Computed properties of SrCa6Sn (P4/mmm)

SrCa6Sn was derived from SrCa6Pb (P4/mmm; itself made from Ca3Pb by substitution) by replacing Pb by Sn.

How was it computed?
The geometry is from PBEsol (Quantum ESPRESSO, 60 Ry cutoff) under symmetry constraints. Single-point runs followed with SCAN (VASP). Values from the machine-learned potential SevenNet-0 follow a separate relaxation.

Computing times, on virtual CPUs of a shared server
Method | k-points | One run
PBEsol (Quantum ESPRESSO) | 7×7×3 | 2.2 min on 8 CPUs
SCAN (VASP) | 7×7×3 | not given
SevenNet-0 | n/a | under 1 s on 1 CPU
One run is the wall time to compute the 8-atom cell from scratch, at fixed geometry with those k-points, plus any analysis of its bands, orbitals and charges, which differs between methods.

The density of states is a broadened average over interpolated bands, and can be 20% or more from the value at the Fermi level itself. A review of the runs doubts the density of states, as the k-mesh, or the interpolation on it, may be too coarse.

Where are the atoms?
The crystal is tetragonal (P4/mmm). Its primitive cell in POSCAR format:
SrCa6Sn
1.0
5.2382 0 0
0 5.2382 0
0 0 10.6078
Ca Sr Sn
6 1 1
Direct
0.5 0.5 0
0.5 0 0.2815
0 0.5 0.2815
0.5 0.5 0.5
0.5 0 0.7185
0 0.5 0.7185
0 0 0
0 0 0.5

What is known of its stability?
At 0 K, SevenNet-0 finds it unstable, with imaginary vibration in a supercell of 32 atoms (down to 26i cm⁻¹).

What does the calculation predict?
Method | Formation energy (eV/atom) | Volume per atom (Å³) | Bulk modulus (GPa) | Density of states at E_F (states/eV per atom)
PBEsol | −0.186 | 36.38 | n/a | 0.86
SevenNet-0 | −0.185 | 38.26 | 20 | n/a
SCAN | n/a | n/a | n/a | 0.76

It has no band gap in PBEsol.